Relaxed structures: HfMoN2

One point defect at a time was put into HfMoN2: N vacancy (next to 3 Hf and 3 Mo); Hf vacancy; Mo-on-Hf antisite. The perfect cell has 32 atoms. Its lattice was held, and the atoms relaxed.

HfMoN2 (P-6m2), relaxed in r2SCAN (VASP):
{"group": "P-6m2", "cell": {"a": 3.158, "c": 10.223}, "sites": [["Hf", "2i", "2/3", "1/3", 0.3575], ["Mo", "2h", "1/3", "2/3", 0.1256], ["N", "1d", "1/3", "2/3", 0.5], ["N", "1e", "2/3", "1/3", 0], ["N", "2g", 0, 0, 0.2486]]}

HfMoN2 (P-6m2), relaxed in PBEsol (VASP):
{"group": "P-6m2", "cell": {"a": 3.119, "c": 10.242}, "sites": [["Hf", "2i", "2/3", "1/3", 0.3589], ["Mo", "2h", "1/3", "2/3", 0.1284], ["N", "1d", "1/3", "2/3", 0.5], ["N", "1e", "2/3", "1/3", 0], ["N", "2g", 0, 0, 0.2443]]}

A neutral N vacancy (next to 3 Hf and 3 Mo) in HfMoN2 (P-6m2), 32-atom cell, relaxed in r2SCAN (VASP):
{"group": "P3m1", "cell": {"a": 6.316, "c": 10.223}, "sites": [["Hf", "1c", "2/3", "1/3", 0.3606], ["Hf", "1c", "2/3", "1/3", 0.6474], ["Hf", "3d", 0.1676, 0.3352, 0.3603], ["Hf", "3d", 0.1712, 0.3424, 0.6431], ["Mo", "1a", 0, 0, 0.1226], ["Mo", "1a", 0, 0, 0.8706], ["Mo", "3d", 0.0349, 0.5174, 0.8686], ["Mo", "3d", 0.5154, 0.0309, 0.1318], ["N", "1a", 0, 0, 0.4962], ["N", "1b", "1/3", "2/3", 0.2366], ["N", "1c", "2/3", "1/3", 0.9954], ["N", "3d", 0.0016, 0.5008, 0.4971], ["N", "3d", 0.1685, 0.3371, 0.9985], ["N", "3d", 0.325, 0.1625, 0.2494], ["N", "3d", 0.3379, 0.1689, 0.7563]]}

A neutral N vacancy (next to 3 Hf and 3 Mo) in HfMoN2 (P-6m2), 32-atom cell, relaxed in PBEsol (VASP):
{"group": "P3m1", "cell": {"a": 6.237, "c": 10.242}, "sites": [["Hf", "1b", "1/3", "2/3", 0.3635], ["Hf", "1b", "1/3", "2/3", 0.6464], ["Hf", "3d", 0.3286, 0.1643, 0.6413], ["Hf", "3d", 0.3306, 0.1653, 0.3602], ["Mo", "1c", "2/3", "1/3", 0.1268], ["Mo", "1c", "2/3", "1/3", 0.8706], ["Mo", "3d", 0.1512, 0.3024, 0.8693], ["Mo", "3d", 0.1797, 0.3594, 0.1305], ["N", "1a", 0, 0, 0.2318], ["N", "1b", "1/3", "2/3", 0.9938], ["N", "1c", "2/3", "1/3", 0.4965], ["N", "3d", 0.0047, 0.5024, 0.7599], ["N", "3d", 0.166, 0.3319, 0.4984], ["N", "3d", 0.3302, 0.1651, 0.9986], ["N", "3d", 0.502, 0.0041, 0.2468]]}

A neutral Hf vacancy in HfMoN2 (P-6m2), 32-atom cell, relaxed in r2SCAN (VASP):
{"group": "P3m1", "cell": {"a": 6.316, "c": 10.223}, "sites": [["Hf", "1a", 0, 0, 0.4246], ["Hf", "3d", 0.0052, 0.5026, 0.64], ["Hf", "3d", 0.5001, 0.0002, 0.3522], ["Mo", "1b", "1/3", "2/3", 0.1344], ["Mo", "1b", "1/3", "2/3", 0.8691], ["Mo", "3d", 0.2988, 0.1494, 0.1212], ["Mo", "3d", 0.3413, 0.1707, 0.8656], ["N", "1a", 0, 0, 0.9833], ["N", "1b", "1/3", "2/3", 0.4975], ["N", "1c", "2/3", "1/3", 0.2323], ["N", "1c", "2/3", "1/3", 0.7437], ["N", "3d", 0.0109, 0.5055, 0.0067], ["N", "3d", 0.1496, 0.2991, 0.26], ["N", "3d", 0.1619, 0.3239, 0.7527], ["N", "3d", 0.3606, 0.1803, 0.4929]]}

A neutral Hf vacancy in HfMoN2 (P-6m2), 32-atom cell, relaxed in PBEsol (VASP):
{"group": "P3m1", "cell": {"a": 6.237, "c": 10.242}, "sites": [["Hf", "1a", 0, 0, 0.4238], ["Hf", "3d", 0.0043, 0.5022, 0.6388], ["Hf", "3d", 0.5003, 0.0007, 0.3527], ["Mo", "1b", "1/3", "2/3", 0.1333], ["Mo", "1b", "1/3", "2/3", 0.8691], ["Mo", "3d", 0.3024, 0.1512, 0.1228], ["Mo", "3d", 0.339, 0.1695, 0.8647], ["N", "1a", 0, 0, 0.9859], ["N", "1b", "1/3", "2/3", 0.4968], ["N", "1c", "2/3", "1/3", 0.2282], ["N", "1c", "2/3", "1/3", 0.7475], ["N", "3d", 0.0101, 0.5051, 0.0068], ["N", "3d", 0.1492, 0.2983, 0.2582], ["N", "3d", 0.1612, 0.3225, 0.7537], ["N", "3d", 0.3619, 0.181, 0.4937]]}

A neutral Mo-on-Hf antisite in HfMoN2 (P-6m2), 32-atom cell, relaxed in r2SCAN (VASP):
{"group": "P3m1", "cell": {"a": 6.316, "c": 10.223}, "sites": [["Hf", "1a", 0, 0, 0.3695], ["Hf", "3d", 0.0009, 0.5004, 0.3569], ["Hf", "3d", 0.5006, 0.0011, 0.6396], ["Mo", "1a", 0, 0, 0.647], ["Mo", "1b", "1/3", "2/3", 0.1409], ["Mo", "1b", "1/3", "2/3", 0.8994], ["Mo", "3d", 0.3232, 0.1616, 0.8652], ["Mo", "3d", 0.3431, 0.1715, 0.1261], ["N", "1a", 0, 0, 0.007], ["N", "1b", "1/3", "2/3", 0.4997], ["N", "1c", "2/3", "1/3", 0.251], ["N", "1c", "2/3", "1/3", 0.7514], ["N", "3d", 0.163, 0.3261, 0.2464], ["N", "3d", 0.1734, 0.3467, 0.754], ["N", "3d", 0.3367, 0.1684, 0.4998], ["N", "3d", 0.5042, 0.0083, 0.9899]]}

A neutral Mo-on-Hf antisite in HfMoN2 (P-6m2), 32-atom cell, relaxed in PBEsol (VASP):
{"group": "P3m1", "cell": {"a": 6.237, "c": 10.242}, "sites": [["Hf", "1a", 0, 0, 0.3729], ["Hf", "3d", 0.002, 0.501, 0.638], ["Hf", "3d", 0.5025, 0.0049, 0.357], ["Mo", "1a", 0, 0, 0.645], ["Mo", "1b", "1/3", "2/3", 0.1385], ["Mo", "1b", "1/3", "2/3", 0.8915], ["Mo", "3d", 0.3207, 0.1604, 0.1259], ["Mo", "3d", 0.338, 0.169, 0.8652], ["N", "1a", 0, 0, 0.9888], ["N", "1b", "1/3", "2/3", 0.4978], ["N", "1c", "2/3", "1/3", 0.2328], ["N", "1c", "2/3", "1/3", 0.7482], ["N", "3d", 0.164, 0.328, 0.2488], ["N", "3d", 0.1699, 0.3399, 0.7588], ["N", "3d", 0.3362, 0.1681, 0.5009], ["N", "3d", 0.5006, 0.0012, 0.0004]]}
